Relaxed structures: CsBiN

In CsBiN, a fraction x of the Bi atoms was replaced by Sb. Every composition used one cell of 12 atoms with 4 of these sites, and the atoms and the lattice relaxed.

CsBiN (C2/m), relaxed in r2SCAN (our DFT code):
{"group": "C2/m", "cell": {"a": 9.455, "b": 5.446, "c": 9.239, "beta": 106.87}, "sites": [["Bi", "4i", 0.1718, 0.5, 0.0201], ["Cs", "4i", 0.083, 0, 0.2907], ["N", "4i", 0.0616, 0.5, 0.5269]]}

CsBiN (C2/m), relaxed in PBEsol (our DFT code):
{"group": "C2/m", "cell": {"a": 9.332, "b": 5.359, "c": 9.122, "beta": 107.23}, "sites": [["Bi", "4i", 0.1716, 0.5, 0.0196], ["Cs", "4i", 0.085, 0, 0.2916], ["N", "4i", 0.0629, 0.5, 0.5285]]}

CsBiN (C2/m), relaxed in HSEsol (our DFT code):
{"group": "C2/m", "cell": {"a": 9.447, "b": 5.429, "c": 9.093, "beta": 107.73}, "sites": [["Bi", "4i", 0.174, 0.5, 0.0263], ["Cs", "4i", 0.0833, 0, 0.2796], ["N", "4i", 0.0607, 0.5, 0.5273]]}

CsBiN (C2/m), relaxed in HSE06 (our DFT code) (doubtful: it relaxed to a cell whose proportions differ from the given one's by over 8%):
{"group": "C2/m", "cell": {"a": 9.545, "b": 5.475, "c": 10.246, "beta": 107.4}, "sites": [["Bi", "4i", 0.1745, 0.5, 0.0254], ["Cs", "4i", 0.0814, 0, 0.253], ["N", "4i", 0.06, 0.5, 0.5232]]}

Cs4Bi3SbN4 (Cm), relaxed in PBEsol (VASP):
{"group": "Cm", "cell": {"a": 18.046, "b": 5.299, "c": 9.214, "beta": 102.68}, "sites": [["Bi", "2a", 0.0082, 0, 0.3393], ["Bi", "2a", 0.4926, 0.5, 0.6684], ["Bi", "2a", 0.4931, 0, 0.1575], ["Cs", "2a", 0.1449, 0, 0.0586], ["Cs", "2a", 0.1458, 0.5, 0.5651], ["Cs", "2a", 0.3543, 0, 0.439], ["Cs", "2a", 0.3543, 0.5, 0.9374], ["N", "2a", 0.235, 0.5, 0.2995], ["N", "2a", 0.2359, 0, 0.7992], ["N", "2a", 0.2639, 0.5, 0.2006], ["N", "2a", 0.2646, 0, 0.6997], ["Sb", "2a", 0.0075, 0.5, 0.8358]]}

Cs4Bi3SbN4 (Cm), relaxed in HSE06 (our DFT code) (doubtful: it relaxed to a cell whose proportions differ from the given one's by over 8%):
{"group": "Cm", "cell": {"a": 20.117, "b": 5.419, "c": 9.457, "beta": 99.6}, "sites": [["Bi", "2a", 0.0128, 0, 0.3399], ["Bi", "2a", 0.4885, 0.5, 0.6677], ["Bi", "2a", 0.4891, 0, 0.1573], ["Cs", "2a", 0.124, 0, 0.0387], ["Cs", "2a", 0.1254, 0.5, 0.5499], ["Cs", "2a", 0.3746, 0.5, 0.9548], ["Cs", "2a", 0.3752, 0, 0.4571], ["N", "2a", 0.2364, 0.5, 0.2975], ["N", "2a", 0.2397, 0, 0.7992], ["N", "2a", 0.2606, 0.5, 0.2013], ["N", "2a", 0.2622, 0, 0.7004], ["Sb", "2a", 0.0115, 0.5, 0.8361]]}

Cs2BiSbN2 (Cm), relaxed in r2SCAN (our DFT code) (doubtful: two programs disagree under PBEsol):
{"group": "Cm", "cell": {"a": 9.259, "b": 5.354, "c": 9.421, "beta": 105.78}, "sites": [["Bi", "2a", 0.1688, 0.5, 0.0088], ["Cs", "2a", 0.0803, 0, 0.2852], ["Cs", "2a", 0.4202, 0.5, 0.7159], ["N", "2a", 0.062, 0.5, 0.5276], ["N", "2a", 0.4374, 0, 0.4731], ["Sb", "2a", 0.3313, 0, 0.9895]]}

Cs2BiSbN2 (Cm), relaxed in PBEsol (our DFT code) (doubtful: two programs disagree under PBEsol):
{"group": "Cm", "cell": {"a": 9.136, "b": 5.251, "c": 9.405, "beta": 106.11}, "sites": [["Bi", "2a", 0.3367, 0, 0.0099], ["Cs", "2a", 0.0834, 0, 0.2828], ["Cs", "2a", 0.4171, 0.5, 0.7191], ["N", "2a", 0.0631, 0.5, 0.5314], ["N", "2a", 0.4376, 0, 0.4677], ["Sb", "2a", 0.1621, 0.5, 0.989]]}

Cs2BiSbN2 (Cm), relaxed in HSEsol (our DFT code):
{"group": "Cm", "cell": {"a": 9.316, "b": 5.305, "c": 9.383, "beta": 107.01}, "sites": [["Bi", "2a", 0.3305, 0, 0.9899], ["Cs", "2a", 0.0802, 0, 0.2693], ["Cs", "2a", 0.4194, 0.5, 0.7293], ["N", "2a", 0.0612, 0.5, 0.5286], ["N", "2a", 0.4395, 0, 0.4704], ["Sb", "2a", 0.1694, 0.5, 0.0126]]}

Cs2BiSbN2 (Cm), relaxed in HSE06 (our DFT code) (doubtful: it relaxed to a cell whose proportions differ from the given one's by over 8%):
{"group": "Cm", "cell": {"a": 9.363, "b": 5.371, "c": 10.439, "beta": 106.76}, "sites": [["Bi", "2a", 0.3268, 0, 0.9805], ["Cs", "2a", 0.0795, 0, 0.2471], ["Cs", "2a", 0.4196, 0.5, 0.7509], ["N", "2a", 0.0612, 0.5, 0.5231], ["N", "2a", 0.4396, 0, 0.4757], ["Sb", "2a", 0.1733, 0.5, 0.0226]]}

Cs2BiSbN2 (Cm), relaxed in LDA (CP2K) (doubtful: it relaxed to a cell whose proportions differ from the given one's by over 8%):
{"group": "Cm", "cell": {"a": 9.088, "b": 5.241, "c": 8.562, "beta": 106.74}, "sites": [["Bi", "2a", 0.3303, 0, 0.9864], ["Cs", "2a", 0.0831, 0, 0.3045], ["Cs", "2a", 0.4166, 0.5, 0.6944], ["N", "2a", 0.0653, 0.5, 0.531], ["N", "2a", 0.4352, 0, 0.4675], ["Sb", "2a", 0.1695, 0.5, 0.0163]]}

Cs4BiSb3N4 (Cm), relaxed in PBEsol (our DFT code):
{"group": "Cm", "cell": {"a": 18.702, "b": 5.189, "c": 9.039, "beta": 102.05}, "sites": [["Bi", "2a", 0.4946, 0.5, 0.3337], ["Cs", "2a", 0.1394, 0, 0.0559], ["Cs", "2a", 0.1396, 0.5, 0.5599], ["Cs", "2a", 0.3598, 0, 0.4446], ["Cs", "2a", 0.3604, 0.5, 0.9395], ["N", "2a", 0.2341, 0, 0.7976], ["N", "2a", 0.2344, 0.5, 0.2975], ["N", "2a", 0.2656, 0, 0.7028], ["N", "2a", 0.2664, 0.5, 0.2037], ["Sb", "2a", 0.0054, 0, 0.6743], ["Sb", "2a", 0.006, 0.5, 0.1611], ["Sb", "2a", 0.4944, 0, 0.8293]]}

Cs4BiSb3N4 (Cm), relaxed in HSE06 (our DFT code) (doubtful: it relaxed to a cell whose proportions differ from the given one's by over 8%):
{"group": "Cm", "cell": {"a": 20.641, "b": 5.298, "c": 9.252, "beta": 99.1}, "sites": [["Bi", "2a", 0.4911, 0.5, 0.3324], ["Cs", "2a", 0.1214, 0.5, 0.5423], ["Cs", "2a", 0.1217, 0, 0.0389], ["Cs", "2a", 0.3776, 0, 0.4638], ["Cs", "2a", 0.3782, 0.5, 0.9551], ["N", "2a", 0.2343, 0.5, 0.2923], ["N", "2a", 0.2345, 0, 0.7947], ["N", "2a", 0.2655, 0, 0.7077], ["N", "2a", 0.2659, 0.5, 0.2065], ["Sb", "2a", 0.0094, 0, 0.6758], ["Sb", "2a", 0.0094, 0.5, 0.1623], ["Sb", "2a", 0.491, 0, 0.8283]]}

CsSbN (C2/m), relaxed in r2SCAN (our DFT code):
{"group": "C2/m", "cell": {"a": 9.051, "b": 5.224, "c": 9.644, "beta": 104.84}, "sites": [["Cs", "4i", 0.0777, 0, 0.2792], ["N", "4i", 0.0629, 0.5, 0.5283], ["Sb", "4i", 0.1657, 0.5, 0.9987]]}

CsSbN (C2/m), relaxed in PBEsol (our DFT code):
{"group": "C2/m", "cell": {"a": 8.951, "b": 5.145, "c": 9.542, "beta": 105.36}, "sites": [["Cs", "4i", 0.0804, 0, 0.2771], ["N", "4i", 0.0634, 0.5, 0.5317], ["Sb", "4i", 0.163, 0.5, 0.9903]]}

CsSbN (C2/m), relaxed in HSEsol (our DFT code):
{"group": "C2/m", "cell": {"a": 9.03, "b": 5.186, "c": 9.894, "beta": 105.75}, "sites": [["Cs", "4i", 0.0791, 0, 0.2573], ["N", "4i", 0.0606, 0.5, 0.5322], ["Sb", "4i", 0.1613, 0.5, 0.9842]]}

CsSbN (C2/m), relaxed in HSE06 (our DFT code) (doubtful: it relaxed to a cell whose proportions differ from the given one's by over 8%):
{"group": "C2/m", "cell": {"a": 9.164, "b": 5.251, "c": 10.602, "beta": 105.99}, "sites": [["Cs", "4i", 0.0799, 0, 0.2431], ["N", "4i", 0.0593, 0.5, 0.5311], ["Sb", "4i", 0.1608, 0.5, 0.9831]]}

CsSbN (C2/m), relaxed in LDA (CP2K):
{"group": "C2/m", "cell": {"a": 8.84, "b": 5.133, "c": 8.828, "beta": 104.99}, "sites": [["Cs", "4i", 0.0795, 0, 0.2977], ["N", "4i", 0.0656, 0.5, 0.5323], ["Sb", "4i", 0.1633, 0.5, 0.9918]]}
